Relaxed structures: RuIrO4

In RuIrO4, one Ir atom in 4 was replaced by Fe or Sb. All runs used one cell of 24 atoms, in which the atoms and the lattice relaxed.

Sb substituting for Ir in RuIrO4 (P-421m), 1 in 4, relaxed in r2SCAN (VASP):
24
Lattice="-4.532 4.532 0 -4.5095 -4.5095 0 4.5208 -0.0113 6.3038" pbc="T T T"
O -3.637 -1.371 0.794
Ru -6.781 0.017 0.764
Ru -2.26 0.006 0.802
O -5.405 1.393 0.758
O -0.884 1.382 0.794
O -3.648 3.15 0.758
Ir -4.526 2.272 2.331
O -3.117 -3.647 2.356
Ir -4.515 -2.249 2.366
O -5.913 -0.851 2.356
O -1.389 -0.866 2.355
O -3.132 0.877 2.355
O -0.858 -3.124 3.947
O 0.869 -1.397 3.947
Ir -2.26 0.006 3.943
Sb 2.26 -0.006 3.941
O -3.653 -1.387 3.955
O -0.867 1.399 3.955
O -1.375 -0.879 5.521
O -3.145 0.891 5.521
O 1.382 0.873 5.528
Ru -0.006 2.26 5.519
O -1.393 3.648 5.528
Ru 0.006 -2.26 5.554

Sb substituting for Ir in RuIrO4 (P-421m), 1 in 4, relaxed in PBEsol (Quantum ESPRESSO):
24
Lattice="-4.5096 4.5096 0 -4.4934 -4.4934 0 4.5015 -0.0081 6.2848" pbc="T T T"
O -3.626 -1.371 0.793
Ru -6.752 0.012 0.756
Ru -2.251 0.004 0.806
O -5.378 1.387 0.757
O -0.875 1.38 0.793
O -3.633 3.131 0.757
O -3.112 -3.628 2.316
O -5.883 -0.857 2.316
Ir -4.506 2.259 2.323
Ir -4.497 -2.243 2.352
O -1.383 -0.863 2.352
O -3.118 0.872 2.352
O -0.839 -3.094 3.934
O -3.641 -1.386 3.939
O 0.848 -1.407 3.934
Ir -2.251 0.004 3.931
Sb 2.251 -0.004 3.93
O -0.861 1.394 3.939
Ru 0.004 -2.251 5.537
O -1.374 -0.873 5.499
O -3.128 0.881 5.499
O 1.372 0.875 5.547
Ru -0.004 2.251 5.507
O -1.38 3.627 5.547
